Relaxed structures from a DFT study of interstitial P in HfZrO4 (Cmmm)

They can include metastable forms and reference structures, such as a clean host or a free molecule. Learned potentials proposed many of the starting structures, and made any amorphous part.

A periodic cell (Hf24O96PZr24, charge +5), relaxed in r2SCAN:
145
Lattice="-13.71 0 0 -6.855 -6.8707 9.7154 -6.855 6.8707 9.7154" pbc="T T T"
Zr -3.504 0.014 1.654
Zr -10.164 0.055 1.72
O -15.794 0.002 3.223
Hf -6.835 -0.033 3.23
O -11.614 0.056 3.213
Hf -13.704 0.021 3.307
O -8.933 0.028 3.269
O -4.782 -0.001 3.259
O -3.464 -2.106 4.825
O -6.848 1.332 4.83
O -3.436 2.103 4.83
O -10.323 -2.087 4.863
O -13.727 -1.335 4.866
O -6.849 -1.321 4.87
Zr -17.105 0.023 4.862
Zr -10.324 0.007 4.915
O -13.7 1.314 4.888
O -10.294 2.121 4.888
Zr -13.669 3.427 4.915
Zr -6.888 3.412 4.862
O -8.27 -3.462 6.361
Hf -17.203 -3.318 6.374
Hf -6.838 0.076 6.432
Hf -17.155 3.359 6.432
O -15.139 -3.492 6.514
O -12.409 -3.439 6.456
Hf -10.373 -3.444 6.45
O -5.588 -3.384 6.548
O -15.799 -0.032 6.485
Hf -13.715 -0.02 6.508
O -11.632 -0.013 6.509
O -8.924 0.02 6.464
O -4.766 -0.006 6.475
O -15.069 3.415 6.464
O -12.361 3.448 6.509
O -5.517 3.441 6.476
Hf -10.278 3.454 6.507
O -8.194 3.468 6.485
Zr -7.168 -3.185 7.945
O -13.716 -5.553 8.077
O -6.476 -5.421 8.139
O -17.517 -4.885 8.14
O -10.277 -4.754 8.077
Zr -13.693 -3.446 8.07
O -17.176 -2.168 8.122
O -10.169 -2.129 8.079
O -13.719 -1.347 8.096
O -6.858 -1.264 8.093
Zr -17.139 0.009 8.102
Zr -10.255 0.012 8.103
O -13.736 1.313 8.105
O -6.845 1.345 8.105
O -17.148 2.091 8.105
O -10.256 2.123 8.105
Zr -13.738 3.423 8.103
Zr -6.854 3.426 8.103
O -17.136 4.699 8.093
O -10.275 4.782 8.096
O -13.825 5.565 8.079
O -6.817 5.603 8.122
P -18.852 -5.153 8.874
O -18.593 -6.477 9.633
O -19.11 -3.83 9.633
Hf -13.694 -6.862 9.707
O -8.983 -6.864 9.72
O -15.831 -6.813 9.698
O -8.162 -3.492 9.698
O -15.01 -3.443 9.72
O -12.349 -3.441 9.695
Hf -10.299 -3.445 9.707
O -15.802 -0.079 9.729
Hf -20.55 0.036 9.739
O -18.477 -0.008 9.728
Hf -13.7 -0.022 9.705
O -11.615 -0.031 9.7
O -8.909 0.001 9.713
O -19.226 3.442 9.727
Hf -17.154 3.4 9.739
O -15.084 3.434 9.712
O -12.379 3.466 9.7
Hf -10.293 3.457 9.705
O -8.191 3.515 9.729
Hf -16.921 -3.176 9.869
Hf -7.072 6.611 9.869
O -20.604 -5.614 11.285
O -13.71 -5.554 11.335
O -10.282 -4.752 11.335
O -17.101 -4.693 11.284
O -10.25 -2.121 11.319
O -20.52 -1.395 11.287
O -13.694 -1.335 11.336
Zr -10.258 -0.004 11.302
O -13.717 1.324 11.306
O -10.277 2.111 11.305
Zr -13.736 3.439 11.302
O -17.183 4.829 11.287
O -10.299 4.771 11.336
O -13.744 5.556 11.319
Zr -20.685 -3.49 11.435
Zr -13.634 -3.45 11.369
O -17.152 -2.05 11.425
Zr -17.144 0.09 11.355
O -20.553 1.282 11.359
O -17.15 2.153 11.359
Zr -20.559 3.345 11.355
O -20.549 5.485 11.425
O -19.234 -3.492 12.928
O -15.054 -3.438 12.939
Hf -10.303 -3.402 12.946
O -15.766 0.035 12.946
Hf -13.702 0.026 12.894
O -11.622 0.001 12.911
O -21.938 3.4 12.946
O -12.372 3.434 12.911
Hf -10.292 3.409 12.894
O -21.916 -3.463 12.985
Hf -17.144 -3.457 13.022
O -12.356 -3.435 12.975
Hf -20.548 -0.065 12.971
O -22.638 -0.018 12.952
O -18.461 0.002 12.973
O -19.242 3.434 12.974
Hf -17.156 3.499 12.971
O -15.066 3.454 12.952
O -13.675 -1.33 14.541
Zr -10.33 0.012 14.504
O -20.547 1.302 14.546
O -17.157 2.133 14.546
Zr -13.664 3.423 14.504
O -23.999 -2.115 14.586
O -17.122 -2.102 14.581
O -20.526 -1.349 14.578
Zr -17.072 0.02 14.555
O -13.632 1.304 14.59
O -10.362 2.131 14.59
Zr -20.631 3.415 14.555
Hf -13.645 -0.118 16.09
O -22.579 0.025 16.077
Hf -20.476 0.007 16.166
O -18.44 0.004 16.172
O -15.709 0.056 16.229
O -11.55 -0.05 16.263
Zr -23.679 -0.25 17.661
Zr -17.156 0.01 17.786
O -18.5 0.005 19.41

A periodic cell (Hf24O96PZr24, charge -2, atomic moments summing to 0.7 μB), relaxed in r2SCAN:
145
Lattice="-13.71 0 0 -6.855 -6.8707 9.7154 -6.855 6.8707 9.7154" pbc="T T T"
Hf -6.89 0.004 0.004
O -2.061 0.015 0.049
Hf -0.027 0 0.007
Zr -10.312 -0.016 1.629
Zr -3.453 -0.018 1.568
O -15.799 0.006 3.228
Hf -13.729 0.021 3.244
O -8.943 0.014 3.245
Hf -6.859 0.01 3.238
O -4.78 -0.017 3.244
O -11.643 0.006 3.27
Zr -3.425 -0.005 4.842
Zr -13.699 -3.41 4.858
O -17.117 -2.117 4.861
O -10.261 -2.119 4.875
O -13.725 -1.302 4.867
O -6.856 -1.326 4.858
Zr -10.282 0.002 4.868
O -6.83 1.318 4.863
O -13.73 1.353 4.853
O -17.134 2.11 4.857
O -10.274 2.113 4.895
Hf -10.271 -3.522 6.477
Hf -17.136 -3.447 6.477
O -15.049 -3.44 6.476
O -12.356 -3.429 6.476
O -8.179 -3.441 6.478
O -5.501 -3.425 6.476
O -15.796 0.007 6.476
O -11.638 -0.003 6.476
O -8.926 0 6.477
Hf -6.846 0.001 6.476
O -4.767 -0.014 6.476
Hf -13.717 0.056 6.476
Hf -17.149 3.437 6.476
O -15.058 3.411 6.477
O -12.324 3.428 6.477
O -8.136 3.367 6.479
O -5.496 3.436 6.475
Hf -10.172 3.555 6.478
O -13.78 -5.524 8.122
O -6.813 -5.546 8.109
O -17.145 -4.759 8.095
O -10.201 -4.753 8.133
Zr -13.699 -3.41 8.095
Zr -6.854 -3.437 8.098
O -17.117 -2.117 8.092
O -10.261 -2.119 8.078
O -13.725 -1.302 8.086
O -6.856 -1.326 8.095
Zr -17.135 -0.004 8.111
Zr -10.282 0.002 8.086
O -6.827 1.318 8.09
O -13.728 1.353 8.101
O -17.135 2.11 8.096
O -10.273 2.113 8.058
Zr -6.849 3.439 8.113
Zr -13.752 3.504 8.114
O -17.126 4.747 8.108
O -6.843 5.539 8.105
O -9.85 4.683 8.244
O -14.099 5.554 8.226
O -19.195 -3.419 9.706
Hf -17.108 -3.439 9.721
O -15.034 -3.424 9.719
O -12.336 -3.437 9.68
Hf -10.244 -3.447 9.69
O -8.165 -3.43 9.739
O -18.49 -0.017 9.708
O -15.799 0.006 9.726
Hf -13.729 0.02 9.708
O -11.643 0.006 9.683
O -8.942 0.016 9.708
Hf -6.859 0.01 9.714
O -19.191 3.445 9.713
Hf -17.118 3.417 9.735
O -15.042 3.365 9.749
Hf -10.226 3.376 9.711
O -12.333 3.505 9.671
O -18.501 6.841 9.725
O -11.675 6.818 9.722
O -15.844 -6.79 9.765
O -8.137 3.31 9.777
O -20.517 -5.539 11.339
O -13.685 -5.547 11.346
O -17.16 -4.775 11.308
O -10.305 -4.766 11.323
Zr -20.506 -3.427 11.336
Zr -13.653 -3.44 11.32
O -17.119 -2.132 11.335
O -10.267 -2.118 11.339
O -20.589 -1.326 11.318
O -13.697 -1.325 11.32
Zr -10.312 -0.017 11.324
O -20.54 1.325 11.322
O -13.662 1.332 11.33
O -17.161 2.105 11.345
Zr -20.509 3.432 11.348
Zr -13.65 3.444 11.333
O -10.263 4.738 11.334
O -17.12 4.754 11.33
O -20.554 5.547 11.349
O -13.735 5.545 11.35
Zr -17.164 -0.018 11.385
O -10.306 2.095 11.361
O -14.992 -3.563 12.888
O -21.898 -3.505 12.92
Hf -10.266 -3.455 12.934
O -18.53 -0.055 12.948
Hf -20.601 0.005 12.948
O -15.77 0.015 12.902
Hf -13.736 -0.001 12.946
O -11.646 -0.029 12.944
O -22.699 0.08 12.903
O -15.02 3.441 12.929
Hf -10.254 3.431 12.948
Hf -17.082 -3.494 12.958
O -19.188 -3.366 12.998
O -12.337 -3.426 12.959
O -21.89 3.446 12.95
O -19.191 3.435 12.987
Hf -17.1 3.423 12.979
O -12.341 3.45 12.965
O -16.696 -2.188 14.426
O -20.954 -1.315 14.442
Zr -10.31 -0.011 14.547
O -20.635 1.348 14.546
O -17.053 2.117 14.535
Zr -20.609 -3.366 14.555
Zr -13.713 -3.432 14.554
O -23.979 -2.124 14.56
O -13.699 -1.332 14.564
Zr -17.134 -0.088 14.618
O -13.67 1.325 14.56
O -10.29 2.111 14.574
Zr -13.711 3.433 14.571
P -18.744 -1.284 16.189
O -22.732 0.038 16.192
Hf -13.707 0.005 16.192
O -11.629 -0.01 16.192
Hf -20.724 0.093 16.191
O -15.713 0.086 16.194
O -18.507 0.556 16.189
Zr -17.137 -0.088 17.766
Zr -24.02 -0.011 17.837

A periodic cell (Hf24O96PZr24, atomic moments summing to 0.6 μB), relaxed in r2SCAN:
145
Lattice="-13.71 0 0 -6.855 -6.8707 9.7154 -6.855 6.8707 9.7154" pbc="T T T"
Zr -10.232 -0.014 1.623
Zr -3.439 -0.016 1.615
Hf -13.694 0.045 3.246
O -11.618 0.009 3.24
Hf -6.852 0.016 3.227
O -4.775 -0.001 3.242
O -15.783 0.05 3.226
O -8.925 0.016 3.266
O -17.075 -2.095 4.801
O -13.712 -1.306 4.846
O -6.894 -1.29 4.83
Zr -17.119 0.017 4.845
O -6.843 1.34 4.848
Zr -13.709 -3.419 4.855
Zr -6.841 -3.409 4.851
O -10.287 -2.118 4.863
Zr -10.284 -0.01 4.861
O -13.705 1.339 4.868
O -10.278 2.103 4.872
O -3.434 2.109 4.85
Hf -17.139 -3.315 6.429
O -5.496 -3.144 6.376
O -15.063 -3.414 6.477
O -12.37 -3.422 6.481
Hf -10.292 -3.438 6.48
O -8.208 -3.395 6.451
O -15.788 0.009 6.476
Hf -13.707 0.009 6.478
O -11.627 -0.005 6.483
O -8.93 0.013 6.479
Hf -6.85 0.027 6.452
O -4.767 0.003 6.465
Hf -17.136 3.433 6.451
O -15.056 3.428 6.486
O -12.36 3.444 6.476
Hf -10.28 3.443 6.478
O -8.194 3.445 6.48
O -5.504 3.444 6.459
O -7.256 -5.597 8.094
O -13.71 -5.529 8.097
P -19.15 -5.213 8.102
O -10.268 -4.763 8.097
O -17.234 -4.728 8.099
Zr -13.721 -3.422 8.096
Zr -6.951 -3.275 8.094
O -17.099 -2.082 8.096
O -10.267 -2.111 8.096
O -13.71 -1.312 8.095
O -6.862 -1.243 8.097
Zr -17.141 0.031 8.096
Zr -10.272 0.007 8.097
O -13.704 1.329 8.096
O -6.836 1.34 8.096
O -17.141 2.118 8.097
O -10.281 2.116 8.095
Zr -13.701 3.441 8.096
Zr -6.841 3.426 8.096
O -17.13 4.711 8.096
O -10.288 4.756 8.096
O -6.814 5.534 8.096
O -13.717 5.551 8.097
Hf -13.726 -6.86 9.699
O -15.061 -3.412 9.716
O -12.369 -3.422 9.711
Hf -10.291 -3.438 9.713
O -8.206 -3.394 9.74
Hf -20.559 0.029 9.74
O -18.477 0.005 9.729
O -15.788 0.008 9.718
Hf -13.707 0.008 9.711
O -11.627 -0.004 9.709
O -8.93 0.013 9.715
O -19.214 3.443 9.734
Hf -17.137 3.435 9.743
O -15.056 3.426 9.706
O -12.359 3.444 9.717
Hf -10.28 3.443 9.713
O -8.194 3.445 9.712
O -8.943 6.776 9.746
Hf -17.136 -3.315 9.764
O -19.203 -3.148 9.816
Hf -20.563 6.778 9.764
O -18.464 6.516 9.888
O -20.516 -5.546 11.285
O -13.72 -5.536 11.315
O -10.28 -4.768 11.312
O -17.178 -4.749 11.289
Zr -20.552 -3.408 11.34
Zr -13.706 -3.421 11.337
O -10.288 -2.117 11.331
O -13.711 -1.306 11.345
Zr -17.12 0.02 11.347
Zr -10.285 -0.01 11.332
O -20.554 1.34 11.345
O -13.706 1.337 11.323
O -17.144 2.109 11.342
O -10.278 2.104 11.32
Zr -20.57 3.435 11.346
Zr -13.718 3.453 11.326
O -13.73 5.563 11.325
O -17.078 -2.091 11.392
O -20.6 -1.289 11.361
O -17.041 4.725 11.378
O -10.289 4.743 11.351
O -20.63 5.539 11.39
O -15.058 -3.472 12.944
Hf -10.27 -3.448 12.936
O -22.637 0.016 12.928
O -18.486 0.002 12.949
Hf -13.695 0.044 12.944
O -12.362 3.44 12.94
Hf -10.285 3.391 12.939
O -21.902 -3.452 12.956
Hf -17.138 -3.474 12.971
O -19.216 -3.43 12.966
O -12.359 -3.43 12.951
Hf -20.564 0.017 12.966
O -15.785 0.05 12.967
O -11.619 0.011 12.954
O -21.914 3.398 12.962
O -19.214 3.441 12.958
Hf -17.125 3.423 12.972
O -15.047 3.415 12.952
O -23.902 -2.141 14.533
O -13.774 -1.333 14.516
Zr -20.572 -3.417 14.58
Zr -13.715 -3.439 14.563
O -17.145 -2.125 14.557
O -20.585 -1.307 14.583
Zr -23.943 -0.013 14.575
Zr -17.155 -0.014 14.579
O -20.576 1.335 14.593
O -13.666 1.323 14.622
O -17.135 2.101 14.597
O -10.323 2.124 14.619
O -11.616 -0.336 16.025
Hf -13.717 -0.096 16.14
O -15.802 -0.095 16.161
O -22.672 0.02 16.245
Hf -20.583 0.011 16.21
O -18.489 0.003 16.207
Zr -24.115 -0.126 17.815
Zr -17.112 0.003 17.813
O -22.671 0.021 19.38
O -18.488 0.002 19.418

A periodic cell (Hf24O96PZr24, charge +2, atomic moments summing to 0.7 μB), relaxed in r2SCAN:
145
Lattice="-13.71 0 0 -6.855 -6.8707 9.7154 -6.855 6.8707 9.7154" pbc="T T T"
P -11.019 -0.505 1.447
Zr -3.344 -0.025 1.64
O -4.689 -0.033 3.248
Hf -6.681 -0.168 3.324
O -15.765 -0.002 3.251
Hf -13.68 -0.038 3.252
O -8.77 0.104 3.315
O -11.712 -0.16 3.569
O -10.306 2.16 4.817
O -17.121 -2.139 4.871
O -10.211 -2.107 4.886
O -13.825 -1.376 4.893
O -6.823 -1.389 4.915
Zr -17.056 -0.019 4.895
Zr -10.235 0.038 4.856
O -13.745 1.289 4.88
O -6.769 1.261 4.863
O -17.134 2.099 4.859
Zr -6.918 3.338 4.864
Zr -13.766 3.39 4.875
O -5.545 3.423 6.442
Hf -17.169 3.451 6.441
Hf -17.173 -3.481 6.46
O -15.087 -3.546 6.498
O -8.221 -3.493 6.48
O -5.531 -3.475 6.478
O -12.398 -3.442 6.504
Hf -10.311 -3.413 6.505
Hf -13.677 -0.064 6.475
O -15.77 0.021 6.514
O -11.612 -0.023 6.502
O -8.904 0.012 6.526
Hf -6.837 -0.021 6.521
O -4.747 -0.018 6.476
O -15.083 3.407 6.491
O -12.384 3.398 6.469
Hf -10.314 3.399 6.497
O -8.225 3.352 6.473
O -17.097 -2.086 8.04
O -13.66 5.485 8.036
O -13.598 -5.609 8.087
O -6.788 -5.601 8.113
O -10.286 -4.773 8.094
Zr -13.759 -3.529 8.089
Zr -6.892 -3.473 8.086
O -10.27 -2.129 8.117
O -13.768 -1.393 8.132
O -6.856 -1.361 8.105
Zr -17.139 0.023 8.092
Zr -10.272 -0.012 8.098
O -13.7 1.28 8.099
O -6.827 1.292 8.116
O -17.176 2.124 8.075
O -10.305 2.101 8.108
Zr -13.723 3.365 8.089
Zr -6.879 3.394 8.098
O -10.269 4.747 8.093
O -17.089 4.763 8.074
O -6.899 5.505 8.084
O -17.201 -4.748 8.158
O -15.607 -6.754 9.6
Hf -17.154 3.403 9.635
O -18.461 6.543 9.642
Hf -13.525 6.703 9.632
O -12.38 -3.467 9.692
Hf -10.272 -3.463 9.718
O -8.209 -3.498 9.732
O -19.25 -3.362 9.691
Hf -17.222 -3.248 9.685
Hf -20.565 -0.041 9.73
O -18.476 -0.011 9.716
O -15.793 0.043 9.718
Hf -13.714 -0.021 9.696
O -11.639 -0.035 9.717
O -8.93 -0.015 9.73
O -19.235 3.416 9.699
O -15.079 3.443 9.724
O -12.38 3.433 9.708
Hf -10.287 3.421 9.722
O -8.212 3.393 9.717
O -11.536 6.841 9.717
Hf -6.908 6.826 9.705
O -15.136 -3.718 9.86
Zr -15.836 -5.707 11.331
O -20.491 -5.591 11.324
O -13.717 -5.64 11.331
O -10.311 -4.788 11.334
O -17.405 -4.534 11.334
Zr -20.557 -3.473 11.337
Zr -13.578 -3.38 11.336
O -10.318 -2.142 11.334
O -17.108 -2.001 11.339
O -20.568 -1.36 11.338
O -13.747 -1.359 11.336
Zr -10.287 -0.016 11.317
Zr -17.139 0.099 11.333
O -20.54 1.291 11.337
O -13.7 1.289 11.337
O -10.316 2.096 11.335
O -17.14 2.201 11.34
Zr -20.569 3.396 11.334
Zr -13.708 3.381 11.334
O -10.274 4.744 11.339
O -17.366 4.841 11.281
O -20.627 5.502 11.333
O -13.667 5.504 11.333
O -15.135 -3.715 12.804
O -21.924 -3.487 12.931
Hf -10.274 -3.468 12.946
O -22.644 -0.014 12.941
Hf -20.56 -0.038 12.945
O -15.783 0.043 12.948
O -21.925 3.377 12.948
Hf -10.288 3.418 12.949
O -15.082 3.453 12.938
O -12.383 -3.466 12.984
O -19.255 -3.378 12.991
Hf -17.227 -3.254 13.001
O -18.469 -0.008 12.964
Hf -13.704 -0.019 12.964
O -11.631 -0.037 12.952
O -12.382 3.427 12.966
O -19.238 3.45 12.973
Hf -17.161 3.453 13.021
O -13.759 -1.387 14.548
Zr -10.274 -0.017 14.54
O -17.088 -2.067 14.63
O -10.271 -2.126 14.55
O -20.575 -1.355 14.569
Zr -17.107 0.041 14.568
O -20.544 1.294 14.558
O -13.688 1.276 14.576
O -17.171 2.142 14.565
O -10.308 2.088 14.565
Zr -20.604 3.41 14.574
Zr -13.736 3.369 14.578
Hf -20.516 -0.019 16.146
Hf -13.671 -0.068 16.188
O -22.612 0.01 16.169
O -18.447 -0.011 16.179
O -15.754 0.036 16.182
O -11.592 -0.033 16.199
Zr -23.892 0.027 17.754
Zr -17.091 -0.013 17.774
O -15.765 -0.003 19.419

A periodic cell (Hf24O96PZr24, charge +4, atomic moments summing to 0.7 μB), relaxed in r2SCAN:
145
Lattice="-13.71 0 0 -6.855 -6.8707 9.7154 -6.855 6.8707 9.7154" pbc="T T T"
O -8.853 -0.077 0.197
Zr -10.282 -0.056 1.711
Zr -3.453 -0.032 1.668
O -15.784 -0.022 3.226
O -8.956 -0.024 3.222
Hf -13.706 -0.039 3.277
O -11.63 -0.029 3.27
Hf -6.845 0.032 3.257
O -4.772 0 3.26
Zr -6.863 -3.392 4.848
O -3.437 -2.132 4.825
O -17.112 2.085 4.826
Zr -13.694 3.403 4.848
O -10.302 -2.133 4.884
O -13.705 -1.345 4.871
O -6.856 -1.313 4.852
Zr -17.12 -0.039 4.868
Zr -10.293 -0.02 4.908
O -13.712 1.3 4.864
O -6.868 1.333 4.872
O -10.275 2.086 4.875
Hf -17.18 -3.374 6.441
O -15.095 -3.438 6.448
Hf -17.099 3.324 6.382
O -12.401 -3.532 6.524
Hf -10.309 -3.471 6.493
O -8.216 -3.476 6.458
O -5.531 -3.426 6.487
O -15.796 -0.001 6.481
Hf -13.713 -0.018 6.49
O -11.633 -0.019 6.492
O -8.93 -0.017 6.481
Hf -6.851 -0.02 6.461
O -4.768 0.004 6.47
O -12.36 3.439 6.483
Hf -10.278 3.425 6.483
O -5.478 3.416 6.471
O -15.058 3.451 6.477
O -8.181 3.47 6.501
O -14.174 -5.654 8.096
O -6.883 -5.538 8.096
O -10.259 -4.797 8.096
O -17.12 -4.728 8.096
Zr -13.797 -3.443 8.096
Zr -6.899 -3.406 8.096
O -17.156 -2.098 8.096
O -10.287 -2.14 8.096
O -13.744 -1.355 8.096
O -6.866 -1.32 8.096
Zr -17.143 0.005 8.096
Zr -10.272 -0.02 8.096
O -13.715 1.306 8.096
O -6.846 1.296 8.096
O -10.263 2.1 8.096
O -17.127 2.158 8.096
Zr -6.858 3.299 8.096
Zr -13.698 3.408 8.096
O -10.28 4.755 8.096
O -17.11 4.957 8.097
O -13.749 5.545 8.096
P -18.66 5.589 8.096
O -6.697 5.619 8.096
O -18.471 6.582 9.352
O -12.401 -3.532 9.668
Hf -10.309 -3.471 9.699
O -8.216 -3.476 9.733
O -19.241 -3.426 9.705
O -15.096 -3.437 9.743
Hf -20.561 -0.021 9.73
O -18.478 0.004 9.722
O -15.796 -0.001 9.711
Hf -13.713 -0.019 9.702
O -11.632 -0.019 9.7
O -8.93 -0.017 9.711
O -19.187 3.418 9.72
O -12.36 3.439 9.71
Hf -10.278 3.425 9.709
O -15.057 3.451 9.715
O -8.181 3.468 9.691
O -8.937 6.844 9.726
Hf -6.982 -6.722 9.795
Hf -17.18 -3.374 9.75
Hf -17.098 3.324 9.81
Hf -13.622 6.789 9.785
O -13.675 -5.572 11.335
O -17.209 -4.813 11.283
O -10.295 -4.79 11.331
Zr -13.712 -3.463 11.328
Zr -20.574 -3.392 11.344
O -10.301 -2.133 11.308
O -20.566 -1.313 11.339
O -13.705 -1.345 11.321
Zr -17.12 -0.038 11.324
Zr -10.293 -0.02 11.285
O -20.577 1.333 11.32
O -13.712 1.3 11.328
O -10.275 2.086 11.317
Zr -13.693 3.404 11.345
Zr -20.56 3.46 11.338
O -17.175 4.731 11.338
O -10.29 4.734 11.348
O -20.521 5.587 11.29
O -20.499 -5.533 11.365
O -17.148 -2.132 11.367
O -17.112 2.085 11.366
O -13.652 5.531 11.374
Hf -10.287 -3.443 12.903
Hf -20.555 0.032 12.934
O -18.482 0 12.931
Hf -13.706 -0.038 12.915
O -11.63 -0.029 12.922
Hf -10.286 3.374 12.938
O -19.218 -3.457 12.953
Hf -17.142 -3.497 12.969
O -15.058 -3.459 12.952
O -21.915 -3.434 12.955
O -12.369 -3.435 12.954
O -22.666 -0.024 12.97
O -15.784 -0.021 12.966
O -21.913 3.412 12.954
O -19.224 3.435 12.953
Hf -17.142 3.428 13.005
O -15.059 3.437 12.952
O -12.363 3.413 12.955
O -20.506 -1.34 14.532
Zr -10.283 -0.057 14.481
Zr -17.164 -0.031 14.524
O -13.643 1.338 14.543
Zr -13.706 -3.41 14.569
O -17.145 -2.136 14.559
O -10.321 -2.14 14.57
O -13.666 -1.283 14.617
O -20.53 1.298 14.571
O -17.15 2.081 14.577
O -10.355 2.057 14.624
Zr -20.566 3.407 14.579
O -22.562 -0.077 15.995
Hf -20.478 -0.082 16.122
Hf -13.837 0.149 16.112
O -18.465 0.011 16.214
O -15.792 -0.025 16.181
O -25.326 -0.288 16.555
Zr -17.137 -0.022 17.811
Zr -23.209 0.348 17.812
O -18.465 0.011 19.409

A periodic cell (Hf24O96PZr24, charge -5), relaxed in r2SCAN:
145
Lattice="-13.71 0 0 -6.855 -6.8707 9.7154 -6.855 6.8707 9.7154" pbc="T T T"
Zr -10.352 -0.007 1.614
Zr -3.454 -0.021 1.551
O -15.809 -0.042 3.195
Hf -13.737 0.003 3.25
O -8.945 -0.048 3.228
Hf -6.845 -0.011 3.232
O -11.641 -0.028 3.271
O -4.773 -0.023 3.259
O -13.846 1.407 4.677
O -10.258 2.021 4.83
O -3.45 2.109 4.848
Zr -13.734 -3.296 4.864
O -10.284 -2.218 4.9
O -17.119 -2.104 4.873
O -6.873 -1.331 4.873
O -13.708 -1.216 4.9
Zr -10.259 -0.139 4.864
Zr -17.079 0.003 4.851
O -6.843 1.313 4.86
Hf -10.4 -3.899 6.478
O -8.247 -3.547 6.478
Hf -17.169 -3.446 6.478
O -15.077 -3.401 6.478
O -12.385 -3.362 6.477
O -5.539 -3.416 6.478
O -11.607 -0.073 6.478
O -8.916 -0.033 6.478
Hf -6.824 0.012 6.477
O -4.743 -0.019 6.478
O -15.746 0.112 6.477
Hf -13.592 0.464 6.478
O -12.484 2.48 6.479
Hf -10.341 3.315 6.479
O -8.208 3.338 6.479
Hf -17.128 3.422 6.478
O -15.102 3.369 6.476
O -5.531 3.421 6.477
Zr -13.602 3.605 7.981
O -13.735 -5.456 8.125
O -6.834 -5.544 8.107
O -17.149 -4.748 8.095
Zr -6.914 -3.437 8.105
Zr -13.733 -3.296 8.092
O -10.284 -2.218 8.056
O -17.119 -2.104 8.082
O -6.874 -1.33 8.082
O -13.709 -1.217 8.056
Zr -10.259 -0.138 8.092
Zr -17.078 0.003 8.105
O -6.842 1.313 8.094
O -10.258 2.021 8.126
O -17.16 2.109 8.107
Zr -6.899 3.442 8.095
O -17.138 4.765 8.086
O -6.856 5.541 8.086
O -9.894 4.657 8.236
O -14.106 5.649 8.236
O -10.146 -4.842 8.279
O -13.848 1.407 8.278
Hf -6.899 -6.865 9.714
Hf -13.755 -6.807 9.704
O -19.22 -3.412 9.697
Hf -17.148 -3.424 9.723
O -15.048 -3.386 9.728
O -12.352 -3.406 9.685
Hf -10.256 -3.437 9.706
Hf -20.554 -0.011 9.722
O -18.483 -0.023 9.696
Hf -13.737 0.003 9.706
O -11.64 -0.029 9.685
O -8.944 -0.047 9.728
Hf -17.094 3.43 9.714
Hf -10.237 3.372 9.706
O -19.204 3.458 9.69
O -15.056 3.47 9.736
O -12.303 3.51 9.717
O -18.499 6.848 9.689
O -11.689 6.798 9.719
O -8.937 6.837 9.735
O -15.848 -6.754 9.783
O -8.184 -3.392 9.76
O -15.809 -0.042 9.761
O -8.145 3.322 9.782
O -20.54 -5.534 11.316
O -17.166 -4.778 11.294
Zr -13.642 -3.428 11.342
O -17.127 -2.133 11.33
O -20.576 -1.301 11.33
Zr -10.351 -0.007 11.342
O -20.536 1.344 11.293
O -17.164 2.099 11.316
Zr -20.496 3.444 11.329
Zr -13.684 3.458 11.266
O -10.272 4.738 11.341
O -17.156 4.762 11.311
O -20.546 5.546 11.312
O -13.721 5.569 11.34
O -13.681 -5.528 11.377
O -10.308 -4.771 11.355
Zr -20.539 -3.413 11.404
O -10.302 -2.109 11.36
O -13.692 -1.325 11.36
Zr -17.165 -0.022 11.404
O -13.684 1.337 11.354
O -10.311 2.092 11.377
O -15 -3.551 12.888
O -21.911 -3.4 12.935
O -15.793 -0.033 12.934
O -22.703 0.115 12.89
Hf -10.293 3.447 12.948
O -21.903 3.484 12.943
O -15.039 3.478 12.91
Hf -17.093 -3.498 12.967
O -19.159 -3.362 12.951
O -12.349 -3.413 12.982
Hf -10.239 -3.441 12.957
O -18.545 -0.074 12.953
Hf -13.755 0.006 12.957
O -11.645 -0.021 12.98
Hf -20.612 0.064 12.965
Hf -17.11 3.433 12.965
O -19.207 3.465 12.986
O -12.365 3.459 12.974
O -16.744 -2.212 14.435
O -20.953 -1.221 14.435
O -17 2.029 14.393
O -20.59 1.415 14.545
Zr -13.756 -3.429 14.575
O -23.993 -2.105 14.585
O -13.71 -1.329 14.585
Zr -23.951 -0.006 14.576
O -13.689 1.327 14.564
O -10.296 2.124 14.576
Zr -13.769 3.433 14.566
Zr -20.455 -3.264 14.69
Zr -17.247 -0.17 14.689
P -18.852 -1.717 16.194
Hf -13.72 0.014 16.194
O -11.607 0.014 16.194
O -22.641 0.099 16.192
Hf -20.508 0.121 16.192
O -15.746 0.066 16.194
O -18.363 0.957 16.192
Zr -17.248 -0.17 17.696
Zr -23.945 -0.006 17.811
